Relaxed structures: HfTiPt2S8

In HfTiPt2S8, every Ti atom was replaced by V, Nb, Sn or Ta. Each began in the structure of HfTiPt2S8, and the atoms and the lattice relaxed within its symmetry.

HfSnPt2S8 (P2/m), relaxed in rev-vdW-DF2 (VASP):
{"group": "P2/m", "cell": {"a": 8.217, "b": 3.621, "c": 8.327, "beta": 94.84}, "sites": [["Hf", "1e", 0.5, 0.5, 0], ["Pt", "2m", 0.2569, 0, 0.2441], ["S", "2m", 0.2251, 0, 0.5274], ["S", "2m", 0.2834, 0, 0.9513], ["S", "2n", 0.0644, 0.5, 0.2028], ["S", "2n", 0.4511, 0.5, 0.2961], ["Sn", "1f", 0, 0.5, 0.5]]}
